Relaxed structures: Ag2CuAl5

In Ag2CuAl5, a fraction x of the Ag atoms was replaced by Pt. Every composition used one cell of 16 atoms with 4 of these sites, and the atoms and the lattice relaxed.

Ag2CuAl5 (Cmmm), relaxed in r2SCAN (VASP):
{"group": "Cmmm", "cell": {"a": 5.55, "b": 15.946, "c": 2.822}, "sites": [["Ag", "4i", 0, 0.2515, 0], ["Al", "2b", 0, 0.5, 0], ["Al", "8q", 0.2439, 0.1196, 0.5], ["Cu", "2a", 0, 0, 0]]}

Ag2CuAl5 (Cmmm), relaxed in PBEsol (VASP):
{"group": "Cmmm", "cell": {"a": 5.576, "b": 15.86, "c": 2.811}, "sites": [["Ag", "4i", 0, 0.2517, 0], ["Al", "2b", 0, 0.5, 0], ["Al", "8q", 0.2431, 0.1211, 0.5], ["Cu", "2a", 0, 0, 0]]}

Ag3PtCu2Al10 (Amm2), relaxed in PBEsol (VASP):
{"group": "Amm2", "cell": {"a": 5.596, "b": 5.598, "c": 15.574}, "sites": [["Ag", "2a", 0, 0, 0.7527], ["Ag", "2b", 0.5, 0, 0.2553], ["Ag", "2b", 0.5, 0, 0.7477], ["Al", "2a", 0, 0, 0.502], ["Al", "2b", 0.5, 0, 0.4994], ["Al", "8f", 0.2475, 0.2475, 0.8768], ["Al", "8f", 0.2483, 0.2416, 0.1238], ["Cu", "2a", 0, 0, 0.9956], ["Cu", "2b", 0.5, 0, 0.0046], ["Pt", "2a", 0, 0, 0.2403]]}

AgPtCuAl5 (Cmcm), relaxed in PBEsol (VASP):
{"group": "Cmcm", "cell": {"a": 5.61, "b": 15.238, "c": 5.606}, "sites": [["Ag", "4c", 0, 0.2519, 0.25], ["Al", "4c", 0, 0.4976, 0.25], ["Al", "16h", 0.2453, 0.1263, 0.0007], ["Cu", "4c", 0, 0.0069, 0.25], ["Pt", "4c", 0, 0.2481, 0.75]]}

AgPt3Cu2Al10 (Amm2), relaxed in PBEsol (VASP):
{"group": "Amm2", "cell": {"a": 5.593, "b": 5.586, "c": 15.171}, "sites": [["Ag", "2b", 0.5, 0, 0.2555], ["Al", "2a", 0, 0, 0.5004], ["Al", "2b", 0.5, 0, 0.498], ["Al", "8f", 0.2493, 0.2443, 0.8734], ["Al", "8f", 0.2494, 0.2486, 0.6273], ["Cu", "2a", 0, 0, 0.9985], ["Cu", "2b", 0.5, 0, 0.0036], ["Pt", "2a", 0, 0, 0.236], ["Pt", "2a", 0, 0, 0.763], ["Pt", "2b", 0.5, 0, 0.7423]]}

Pt2CuAl5 (Cmmm), relaxed in r2SCAN (VASP):
{"group": "Cmmm", "cell": {"a": 5.547, "b": 14.879, "c": 2.825}, "sites": [["Al", "2b", 0, 0.5, 0], ["Al", "8q", 0.2493, 0.3715, 0.5], ["Cu", "2a", 0, 0, 0], ["Pt", "4i", 0, 0.2437, 0]]}

Pt2CuAl5 (Cmmm), relaxed in PBEsol (VASP):
{"group": "Cmmm", "cell": {"a": 5.558, "b": 14.916, "c": 2.814}, "sites": [["Al", "2b", 0, 0.5, 0], ["Al", "8q", 0.2497, 0.371, 0.5], ["Cu", "2a", 0, 0, 0], ["Pt", "4i", 0, 0.2446, 0]]}
